Relaxed structures: Sr2InSn

Films of Sr2InSn with (110) faces were cut to different thicknesses. Each has the bulk's composition, and bare surfaces. The in-plane lattice was held at the bulk's, and all atoms relaxed.

The (110) surface of Sr2InSn (Fm-3m), 5.6 Å film, relaxed in r2SCAN:
8
Lattice="5.7269 0 0 0 8.0991 0 0 0 15.823" pbc="T T F"
Sr 0 1.994 6.247
Sr 0 6.105 6.247
In 2.863 4.05 6.738
Sn 2.863 0 6.864
Sn 0 4.05 8.959
In 0 0 9.085
Sr 2.863 2.055 9.576
Sr 2.863 6.044 9.576

The (110) surface of Sr2InSn (Fm-3m), 5.6 Å film, relaxed in PBEsol:
8
Lattice="5.646 0 0 0 7.9846 0 0 0 15.823" pbc="T T F"
Sr 0 1.973 6.224
Sr 0 6.012 6.224
In 2.823 3.992 6.795
Sn 2.823 0 6.894
Sn 0 3.992 8.929
In 0 0 9.028
Sr 2.823 2.02 9.599
Sr 2.823 5.965 9.599

The (110) surface of Sr2InSn (Fm-3m), 8.5 Å film, relaxed in r2SCAN:
12
Lattice="5.7269 0 0 0 8.0991 0 0 0 18.646" pbc="T T F"
Sr 0 2.003 6.425
In 2.863 4.05 6.351
Sr 0 6.096 6.425
Sn 2.863 0 6.59
In 0 0 9.323
Sr 2.863 2.069 9.323
Sn 0 4.05 9.323
Sr 2.863 6.03 9.323
Sn 2.863 0 12.056
Sr 0 2.003 12.221
Sr 0 6.096 12.221
In 2.863 4.05 12.295

The (110) surface of Sr2InSn (Fm-3m), 8.5 Å film, relaxed in PBEsol:
12
Lattice="5.646 0 0 0 7.9846 0 0 0 18.646" pbc="T T F"
Sr 0 1.974 6.46
In 2.823 3.992 6.47
Sr 0 6.011 6.46
Sn 2.823 0 6.631
In 0 0 9.323
Sr 2.823 2.036 9.323
Sn 0 3.992 9.323
Sr 2.823 5.949 9.323
Sn 2.823 0 12.015
Sr 0 1.974 12.186
In 2.823 3.992 12.176
Sr 0 6.011 12.186

The (110) surface of Sr2InSn (Fm-3m), 11.3 Å film, relaxed in r2SCAN:
16
Lattice="5.7269 0 0 0 8.0991 0 0 0 21.469" pbc="T T F"
Sr 0 2.036 6.267
In 2.863 4.05 6.339
Sr 0 6.063 6.267
Sn 2.863 0 6.707
In 0 0 9.075
Sn 0 4.05 9.138
Sr 2.863 2.068 9.435
Sr 2.863 6.031 9.435
Sr 0 1.982 12.034
Sr 0 6.117 12.034
Sn 2.863 0 12.331
In 2.863 4.05 12.394
Sn 0 4.05 14.762
In 0 0 15.13
Sr 2.863 2.013 15.202
Sr 2.863 6.086 15.202

The (110) surface of Sr2InSn (Fm-3m), 11.3 Å film, relaxed in PBEsol:
16
Lattice="5.646 0 0 0 7.9846 0 0 0 21.469" pbc="T T F"
Sr 0 1.995 6.263
Sr 0 5.99 6.263
In 2.823 3.992 6.568
Sn 2.823 0 6.79
In 0 0 9.038
Sn 0 3.992 9.061
Sr 2.823 2.024 9.503
Sr 2.823 5.96 9.503
Sr 0 1.968 11.966
Sr 0 6.016 11.966
Sn 2.823 0 12.408
In 2.823 3.992 12.431
Sn 0 3.992 14.678
In 0 0 14.901
Sr 2.823 1.998 15.206
Sr 2.823 5.987 15.206
